Orthorhombic InGa3As2Bi2 from first principles

This crystal was modelled from InGa3As2Sb2 (Amm2; itself made from GaSb by substitution) by replacing Sb by Bi.

We optimised the atoms and lattice with plane-wave r2SCAN in our DFT code, keeping the symmetry. For comparison we relaxed it with PBEsol (our DFT code).

Computing times, on virtual CPUs of a shared AMD EPYC server
Method | k-points | One run
r2SCAN (our DFT code) | 9×6×6 | 2.6 min on 1 CPU
PBEsol (our DFT code) | 9×6×6 | 97 s on 1 CPU
HLE17 (VASP) | 9×6×6 | not given
r2SCAN+D4 (our DFT code) | 9×6×6 | 83 s on 1 CPU
HSE06 (our DFT code) | 9×6×6 | 90 s on 12 CPUs
One run is the wall time to compute the 8-atom cell from scratch, at fixed geometry with those k-points, plus any analysis of its bands, orbitals and charges, which differs between methods.

For the thermal conductivity, force constants were fitted to randomly displaced supercells, with k-meshes of their own, for the phonons' Boltzmann equation with three-phonon, four-phonon and isotope scattering. The crystal is perfect, ordered and at its 0 K volume, and conduction and scattering by electrons are left out. With r2SCAN or PBEsol, half of about 90 measured crystals came within a fifth and nine in ten within a factor of 2, not counting the softest and most anharmonic, for which no value is given. Where a gap was too narrow for Born charges, long-range dipole forces are left out, which in tests changed a value by up to about 10%. A random alloy can conduct several times less than an ordered one, and tens of times less if its masses differ widely. A learned potential lacks long-range dipole forces, and is typically 10 to 25% from DFT.

data_InGa3As2Bi2
_symmetry_space_group_name_H-M 'Amm2'
_symmetry_Int_Tables_number 38
_cell_length_a 4.329
_cell_length_b 8.599
_cell_length_c 12.328
_cell_angle_alpha 90
_cell_angle_beta 90
_cell_angle_gamma 90
loop_
_atom_site_label
_atom_site_fract_x
_atom_site_fract_y
_atom_site_fract_z
Ga1 0 0.2513 0.2385
Ga2 0.5 0 0.5111
As1 0 0 0.6236
As2 0 0 0.1348
In1 0.5 0 0.0135
Bi1 0.5 0.2431 0.3701

Property | r2SCAN | PBEsol
Formation energy (eV/atom) | −0.160 | −0.046
Volume per atom (Å³) | 28.68 | 28.42
Mean lattice thermal conductivity at 300 K (W/(m K)) | 7.2 | 5.0
Bulk modulus (GPa) | n/a | 49

It has no band gap in r2SCAN. It has none in HSE06 either.

At 0 K, r2SCAN finds no imaginary vibration at the zone centre.